Relaxed structures: Ba4Zr3TiO12

Hydrostatic pressure was applied to Ba4Zr3TiO12. The atoms and the lattice relaxed at each pressure.

Ba4Zr3TiO12 (P4/mmm), at 2 GPa, relaxed in r2SCAN (VASP):
{"group": "P4/mmm", "cell": {"a": 4.15, "c": 16.512}, "sites": [["Ba", "2g", 0, 0, 0.1172], ["Ba", "2g", 0, 0, 0.3723], ["O", "2e", 0, 0.5, 0.5], ["O", "2f", 0, 0.5, 0], ["O", "2h", 0.5, 0.5, 0.1166], ["O", "2h", 0.5, 0.5, 0.3724], ["O", "4i", 0, 0.5, 0.2456], ["Ti", "1c", 0.5, 0.5, 0], ["Zr", "1d", 0.5, 0.5, 0.5], ["Zr", "2h", 0.5, 0.5, 0.2454]]}

Ba4Zr3TiO12 (P4/mmm), at 2 GPa, relaxed in PBEsol (VASP):
{"group": "P4/mmm", "cell": {"a": 4.126, "c": 16.415}, "sites": [["Ba", "2g", 0, 0, 0.1171], ["Ba", "2g", 0, 0, 0.3723], ["O", "2e", 0, 0.5, 0.5], ["O", "2f", 0, 0.5, 0], ["O", "2h", 0.5, 0.5, 0.1167], ["O", "2h", 0.5, 0.5, 0.3724], ["O", "4i", 0, 0.5, 0.2456], ["Ti", "1c", 0.5, 0.5, 0], ["Zr", "1d", 0.5, 0.5, 0.5], ["Zr", "2h", 0.5, 0.5, 0.2454]]}

Ba4Zr3TiO12 (P4/mmm), at 4 GPa, relaxed in r2SCAN (VASP):
{"group": "P4/mmm", "cell": {"a": 4.134, "c": 16.45}, "sites": [["Ba", "2g", 0, 0, 0.1173], ["Ba", "2g", 0, 0, 0.3723], ["O", "2e", 0, 0.5, 0.5], ["O", "2f", 0, 0.5, 0], ["O", "2h", 0.5, 0.5, 0.1167], ["O", "2h", 0.5, 0.5, 0.3724], ["O", "4i", 0, 0.5, 0.2456], ["Ti", "1c", 0.5, 0.5, 0], ["Zr", "1d", 0.5, 0.5, 0.5], ["Zr", "2h", 0.5, 0.5, 0.2454]]}

Ba4Zr3TiO12 (P4/mmm), at 4 GPa, relaxed in PBEsol (VASP):
{"group": "P4/mmm", "cell": {"a": 4.11, "c": 16.354}, "sites": [["Ba", "2g", 0, 0, 0.1172], ["Ba", "2g", 0, 0, 0.3723], ["O", "2e", 0, 0.5, 0.5], ["O", "2f", 0, 0.5, 0], ["O", "2h", 0.5, 0.5, 0.1168], ["O", "2h", 0.5, 0.5, 0.3725], ["O", "4i", 0, 0.5, 0.2456], ["Ti", "1c", 0.5, 0.5, 0], ["Zr", "1d", 0.5, 0.5, 0.5], ["Zr", "2h", 0.5, 0.5, 0.2454]]}

Ba4Zr3TiO12 (P4/mmm), at 6 GPa, relaxed in r2SCAN (VASP):
{"group": "P4/mmm", "cell": {"a": 4.12, "c": 16.392}, "sites": [["Ba", "2g", 0, 0, 0.1175], ["Ba", "2g", 0, 0, 0.3724], ["O", "2e", 0, 0.5, 0.5], ["O", "2f", 0, 0.5, 0], ["O", "2h", 0.5, 0.5, 0.1168], ["O", "2h", 0.5, 0.5, 0.3724], ["O", "4i", 0, 0.5, 0.2457], ["Ti", "1c", 0.5, 0.5, 0], ["Zr", "1d", 0.5, 0.5, 0.5], ["Zr", "2h", 0.5, 0.5, 0.2454]]}

Ba4Zr3TiO12 (P4/mmm), at 6 GPa, relaxed in PBEsol (VASP):
{"group": "P4/mmm", "cell": {"a": 4.096, "c": 16.297}, "sites": [["Ba", "2g", 0, 0, 0.1174], ["Ba", "2g", 0, 0, 0.3724], ["O", "2e", 0, 0.5, 0.5], ["O", "2f", 0, 0.5, 0], ["O", "2h", 0.5, 0.5, 0.1168], ["O", "2h", 0.5, 0.5, 0.3725], ["O", "4i", 0, 0.5, 0.2456], ["Ti", "1c", 0.5, 0.5, 0], ["Zr", "1d", 0.5, 0.5, 0.5], ["Zr", "2h", 0.5, 0.5, 0.2454]]}

Ba4Zr3TiO12 (P4/mmm), at 8 GPa, relaxed in r2SCAN (VASP):
{"group": "P4/mmm", "cell": {"a": 4.106, "c": 16.337}, "sites": [["Ba", "2g", 0, 0, 0.1176], ["Ba", "2g", 0, 0, 0.3724], ["O", "2e", 0, 0.5, 0.5], ["O", "2f", 0, 0.5, 0], ["O", "2h", 0.5, 0.5, 0.1168], ["O", "2h", 0.5, 0.5, 0.3725], ["O", "4i", 0, 0.5, 0.2457], ["Ti", "1c", 0.5, 0.5, 0], ["Zr", "1d", 0.5, 0.5, 0.5], ["Zr", "2h", 0.5, 0.5, 0.2454]]}

Ba4Zr3TiO12 (P4/mmm), at 8 GPa, relaxed in PBEsol (VASP):
{"group": "P4/mmm", "cell": {"a": 4.082, "c": 16.242}, "sites": [["Ba", "2g", 0, 0, 0.1175], ["Ba", "2g", 0, 0, 0.3724], ["O", "2e", 0, 0.5, 0.5], ["O", "2f", 0, 0.5, 0], ["O", "2h", 0.5, 0.5, 0.1169], ["O", "2h", 0.5, 0.5, 0.3725], ["O", "4i", 0, 0.5, 0.2457], ["Ti", "1c", 0.5, 0.5, 0], ["Zr", "1d", 0.5, 0.5, 0.5], ["Zr", "2h", 0.5, 0.5, 0.2454]]}
